Crystal record: Ba3SnRu2O9 (P-3m1)

Ba3SnRu2O9 was modelled from SrSnO3 (Imma) by replacing Sr by Ba, then replacing 66.7% of the Sn by Ru in an ordered pattern.

The geometry is from PBEsol (VASP, 520 eV cutoff) under symmetry constraints. Values from the machine-learned potential SevenNet-0 follow a separate relaxation.

Computing times, on virtual CPUs of a shared server
Method | k-points | One run
PBEsol (VASP) | 7×7×5 | 3.2 min on 6 CPUs
SevenNet-0 | n/a | under 1 s on 1 CPU
One run is the wall time to compute the 15-atom cell from scratch, at fixed geometry with those k-points, plus any analysis of its bands, orbitals and charges, which differs between methods.

The density of states is a broadened average over interpolated bands, and can be 20% or more from the value at the Fermi level itself. PBEsol often misses the gap of magnetic compounds like this one. The spins were started parallel, and another order may lie lower.

The crystal is trigonal (P-3m1). Its primitive cell in extended XYZ format, in Å:
15
Lattice="2.8576 -4.0412 2.8576 0 0 -5.7152 5.7151 4.0412 0" pbc="T T T"
O 1.398 -0.003 -1.455
O 4.317 0.003 -4.26
O 7.144 0 -1.429
O 1.398 -0.003 -4.26
O 4.317 0.003 -1.455
O 7.144 0 1.429
O 5.72 -1.981 -2.858
O 5.715 2.021 -2.858
O 2.853 -2.061 0
Ba 2.852 -2.025 -2.858
Ba 2.863 2.025 -2.858
Ba 5.715 2.021 0
Sn 2.858 0 0
Ru 5.759 0.031 -2.858
Ru 5.671 4.01 -2.858

At 0 K, SevenNet-0 finds no imaginary vibration in a supercell of 60 atoms. Its PBEsol energy of mixing from BaSnO3 and BaRuO3 in the Pm-3m structure is +24 meV/atom.

Formation energy (eV/atom): PBEsol gives −1.981, SevenNet-0 gives −1.893
Spin moment per atom (μB): PBEsol gives 0.26
Volume per atom (Å³): PBEsol gives 13.20, SevenNet-0 gives 13.94
Bulk modulus (GPa): SevenNet-0 gives 137
Density of states within 0.4 eV of E_F (states/eV per atom): PBEsol gives 0.36

It has no band gap in PBEsol, and the states at the Fermi level are mainly Ru d and O p.